Relaxed structures: MnPd

Biaxial strain was applied to MnPd in the (111) plane. Positive strain is tensile. The atoms and the rest of the lattice relaxed, so that the only stress is the imposed one.

MnPd (Pm-3m), spin-polarized, not the ground state, relaxed in MS1 (VASP):
{"group": "Pm-3m", "cell": {"a": 3.093}, "sites": [["Mn", "1a", 0, 0, 0], ["Pd", "1b", 0.5, 0.5, 0.5]]}

MnPd (Pm-3m), -1% biaxial strain in the (111) plane, spin-polarized, not the ground state, relaxed in PBEsol (our DFT code):
{"group": "R-3m", "cell": {"a": 4.297, "c": 5.353}, "sites": [["Mn", "3a", 0, 0, 0], ["Pd", "3b", 0, 0, 0.5]]}

MnPd (Pm-3m), -1% biaxial strain in the (111) plane, spin-polarized, not the ground state, relaxed in WC (GPAW):
{"group": "R-3m", "cell": {"a": 4.309, "c": 5.369}, "sites": [["Mn", "3a", 0, 0, 0], ["Pd", "3b", 0, 0, 0.5]]}

MnPd (Pm-3m), -1% biaxial strain in the (111) plane, spin-polarized, not the ground state, relaxed in r2SCAN (VASP):
{"group": "R-3m", "cell": {"a": 4.358, "c": 5.432}, "sites": [["Mn", "3a", 0, 0, 0], ["Pd", "3b", 0, 0, 0.5]]}

MnPd (Pm-3m), -1% biaxial strain in the (111) plane, spin-polarized, not the ground state, relaxed in MS1 (VASP):
{"group": "R-3m", "cell": {"a": 4.33, "c": 5.392}, "sites": [["Mn", "3a", 0, 0, 0], ["Pd", "3b", 0, 0, 0.5]]}

MnPd (Pm-3m), -1% biaxial strain in the (111) plane, spin-polarized, not the ground state, relaxed in HSE06 (our DFT code):
{"group": "R-3m", "cell": {"a": 4.412, "c": 5.494}, "sites": [["Mn", "3a", 0, 0, 0], ["Pd", "3b", 0, 0, 0.5]]}

MnPd (Pm-3m), -2% biaxial strain in the (111) plane, spin-polarized, not the ground state, relaxed in PBEsol (our DFT code):
{"group": "R-3m", "cell": {"a": 4.254, "c": 5.393}, "sites": [["Mn", "3a", 0, 0, 0], ["Pd", "3b", 0, 0, 0.5]]}

MnPd (Pm-3m), -2% biaxial strain in the (111) plane, spin-polarized, not the ground state, relaxed in WC (GPAW):
{"group": "R-3m", "cell": {"a": 4.266, "c": 5.411}, "sites": [["Mn", "3a", 0, 0, 0], ["Pd", "3b", 0, 0, 0.5]]}

MnPd (Pm-3m), -2% biaxial strain in the (111) plane, spin-polarized, not the ground state, relaxed in r2SCAN (VASP):
{"group": "R-3m", "cell": {"a": 4.314, "c": 5.478}, "sites": [["Mn", "3a", 0, 0, 0], ["Pd", "3b", 0, 0, 0.5]]}

MnPd (Pm-3m), -2% biaxial strain in the (111) plane, spin-polarized, not the ground state, relaxed in MS1 (VASP):
{"group": "R-3m", "cell": {"a": 4.286, "c": 5.436}, "sites": [["Mn", "3a", 0, 0, 0], ["Pd", "3b", 0, 0, 0.5]]}

MnPd (Pm-3m), -2% biaxial strain in the (111) plane, spin-polarized, not the ground state, relaxed in HSE06 (our DFT code):
{"group": "R-3m", "cell": {"a": 4.367, "c": 5.537}, "sites": [["Mn", "3a", 0, 0, 0], ["Pd", "3b", 0, 0, 0.5]]}

MnPd (Pm-3m), -3% biaxial strain in the (111) plane, spin-polarized, not the ground state, relaxed in PBEsol (our DFT code):
{"group": "R-3m", "cell": {"a": 4.21, "c": 5.439}, "sites": [["Mn", "3a", 0, 0, 0], ["Pd", "3b", 0, 0, 0.5]]}

MnPd (Pm-3m), -3% biaxial strain in the (111) plane, spin-polarized, not the ground state, relaxed in WC (GPAW):
{"group": "R-3m", "cell": {"a": 4.222, "c": 5.458}, "sites": [["Mn", "3a", 0, 0, 0], ["Pd", "3b", 0, 0, 0.5]]}

MnPd (Pm-3m), -3% biaxial strain in the (111) plane, spin-polarized, not the ground state, relaxed in r2SCAN (VASP):
{"group": "R-3m", "cell": {"a": 4.27, "c": 5.531}, "sites": [["Mn", "3a", 0, 0, 0], ["Pd", "3b", 0, 0, 0.5]]}

MnPd (Pm-3m), -3% biaxial strain in the (111) plane, spin-polarized, not the ground state, relaxed in MS1 (VASP):
{"group": "R-3m", "cell": {"a": 4.243, "c": 5.503}, "sites": [["Mn", "3a", 0, 0, 0], ["Pd", "3b", 0, 0, 0.5]]}

MnPd (Pm-3m), -3% biaxial strain in the (111) plane, spin-polarized, not the ground state, relaxed in HSE06 (our DFT code):
{"group": "R-3m", "cell": {"a": 4.323, "c": 5.593}, "sites": [["Mn", "3a", 0, 0, 0], ["Pd", "3b", 0, 0, 0.5]]}

MnPd (Pm-3m), -3% biaxial strain in the (111) plane, other dimensions held, spin-polarized, not the ground state, relaxed in PBEsol (our DFT code):
{"group": "R-3m", "cell": {"a": 4.21, "c": 5.316}, "sites": [["Mn", "3a", 0, 0, 0], ["Pd", "3b", 0, 0, 0.5]]}

MnPd (Pm-3m), -3% biaxial strain in the (111) plane, other dimensions held, spin-polarized, not the ground state, relaxed in WC (GPAW):
{"group": "R-3m", "cell": {"a": 4.222, "c": 5.331}, "sites": [["Mn", "3a", 0, 0, 0], ["Pd", "3b", 0, 0, 0.5]]}

MnPd (Pm-3m), -3% biaxial strain in the (111) plane, other dimensions held, spin-polarized, not the ground state, relaxed in r2SCAN (VASP):
{"group": "R-3m", "cell": {"a": 4.27, "c": 5.392}, "sites": [["Mn", "3a", 0, 0, 0], ["Pd", "3b", 0, 0, 0.5]]}

MnPd (Pm-3m), -3% biaxial strain in the (111) plane, other dimensions held, spin-polarized, not the ground state, relaxed in MS1 (VASP):
{"group": "R-3m", "cell": {"a": 4.243, "c": 5.357}, "sites": [["Mn", "3a", 0, 0, 0], ["Pd", "3b", 0, 0, 0.5]]}

MnPd (Pm-3m), -3% biaxial strain in the (111) plane, other dimensions held, spin-polarized, not the ground state, relaxed in HSE06 (our DFT code):
{"group": "R-3m", "cell": {"a": 4.323, "c": 5.458}, "sites": [["Mn", "3a", 0, 0, 0], ["Pd", "3b", 0, 0, 0.5]]}
